Relaxed structures from a DFT study of InAs (F-43m) with Si on 6.25% of the As sites (1.1×10²¹ cm⁻³); periodic array of neutral dopants, at the undoped r2SCAN+rVV10 lattice

They can include metastable forms, forms that only their symmetry keeps from distorting, and reference structures, such as a clean host or a free molecule. Many lattices were held, and may come from another functional.

A doped cell (In16SiAs15), relaxed in r2SCAN on the undoped crystal's lattice:
{"group": "I-43m", "cell": {"a": 12.165}, "sites": [["As", "6b", 0, 0, 0.5], ["As", "24g", 0.0012, 0.25, 0.75], ["In", "8c", 0.1216, 0.1216, 0.8784], ["In", "24g", 0.1248, 0.1248, 0.3741], ["Si", "2a", 0, 0, 0]]}
